Orthorhombic Ti5Ni6Cu from first principles

This crystal was built from Ti5Co6Cu (Immm) by replacing Co by Ni.

Structure relaxed by r2SCAN in a DFT program. Relaxed separately: the hybrid HSE06, PBEsol and the machine-learned potential MACE-MPA-0.

Computing times, on virtual CPUs of a shared AMD EPYC server
Method | k-points | One run
r2SCAN | 8×8×8 | 2.9 min on 1 CPU
PBEsol | 8×8×8 | 95 s on 1 CPU
r2SCAN+rVV10 | 8×8×8 | 97 s on 1 CPU
HSE06 | 8×8×8 | 70 s on 16 CPUs
MACE-MPA-0 | n/a | under 1 s on 1 CPU
PBEsol+DMFT (w2dynamics) | 8×8×8 | not given
One run is the wall time to compute the 12-atom cell from scratch, at fixed geometry with those k-points, plus any analysis of its bands, orbitals and charges, which differs between methods. DMFT's k-points and times are for primitive cells, which can have fewer atoms, and one run covers its bands and all the iterations of its loop.

A machine-learned potential finds that this structure, once disturbed, distorts and gains at least 10 meV per atom. The properties listed below are for a state with no moment on Ni. HSE06 tends to make a metal's bands too wide and its moments too large, so a GGA is often nearer to measurement. The density of states is a broadened average over interpolated bands, and can be 20% or more from the value at the Fermi level itself.

Property | r2SCAN | HSE06 | PBEsol | MACE-MPA-0
Formation energy (eV/atom) | −0.328 | −0.298 | −0.350 | −0.340
Volume per atom (Å³) | 13.00 | 13.04 | 12.79 | 13.30
Bulk modulus (GPa) | n/a | n/a | n/a | 140
Density of states within 0.4 eV of E_F (states/eV per atom) | 0.91 | 0.57 | 1.02 | n/a
Highest phonon at Γ (cm⁻¹) | n/a | n/a | 299 | 261

It has no band gap in r2SCAN, and the states at the Fermi level are mainly Ti d and Ni d. It has none in HSE06 either. Dynamical mean-field theory (PBEsol+DMFT in w2dynamics; U = 8.5 eV and J = 0.93 eV on Ni d; U = 3.7 eV and J = 0.57 eV on Ti d) describes the paramagnet at 600 K. Such results depend on U and J. The paramagnet is a Fermi liquid. It has a mass enhancement of 1.3 and no large unscreened d moment.

At 0 K, PBEsol finds it unstable, with imaginary vibration at the zone centre (down to 80i cm⁻¹).

The crystal is orthorhombic (Immm). Its primitive cell in POSCAR format:
Ti5Ni6Cu
1.0
0 -4.1641 0
0 0 6.048
-6.1933 2.082 -3.024
Ti Ni Cu
5 6 1
Direct
0 0 0
0.6488 0.6488 0.2975
0.3512 0.3512 0.7025
0.3275 0.8275 0.6549
0.6725 0.1725 0.3451
0.5 0.7821 0
0.5 0.2179 0
0.8216 0.0512 0.6432
0.1784 0.9488 0.3568
0.8216 0.592 0.6432
0.1784 0.408 0.3568
0 0.5 0